Crystal record: Ni2PF (P3m1)

Ni2PF was built from Co2PCl (P3m1; itself made from ZnO by substitution) by replacing Co by Ni, then replacing Cl by F.

VASP relaxed the cell in PBEsol, with PBE PAW potentials (F, P, Ni), a 520 eV cutoff, Gaussian smearing of 0.1 eV.

Computing times, on virtual CPUs of a shared server
Method | k-points | One run
PBEsol (VASP) | 14×14×6 | 3.7 min on 1 CPU
revTPSS (VASP) | 14×14×6 | 11 min on 1 CPU
One run is the wall time to compute the 4-atom cell from scratch, at fixed geometry with those k-points, plus any analysis of its bands, orbitals and charges, which differs between methods.

The density of states is a broadened average over interpolated bands, and can be 20% or more from the value at the Fermi level itself. The properties listed below are for a state with no moment on Ni. The formation energy's elemental references include orthorhombic P. The Fermi velocity is from interpolated bands, which at times puts it 10 to 20% too low.

Method | Formation energy (eV/atom) | Volume per atom (Å³) | Density of states at E_F (states/eV per atom) | Mean Fermi velocity (10⁵ m/s)
PBEsol | −0.590 | 11.83 | 0.60 | 1.9

It has no band gap in PBEsol, and the states at the Fermi level are mainly Ni d.

Trigonal, P3m1 (No. 156), with a = 2.822 Å, c = 6.862 Å
P 1a (0, 0, 0.341)
F 1b (1/3, 2/3, 0.828)
Ni 1b (1/3, 2/3, 0.546), 1a (0, 0, 0.046)